Relaxed structures: NaScNCl

In NaScNCl, a fraction x of the Na atoms was replaced by Li. Every composition used one cell of 12 atoms with 3 of these sites, and the atoms and the lattice relaxed.

LiScNCl (R3m), relaxed in PBEsol:
{"group": "R3m", "cell": {"a": 3.298, "c": 17.547}, "sites": [["Cl", "3a", 0, 0, 0.7479], ["Li", "3a", 0, 0, 0.5212], ["N", "3a", 0, 0, 0.2576], ["Sc", "3a", 0, 0, 0.9733]]}
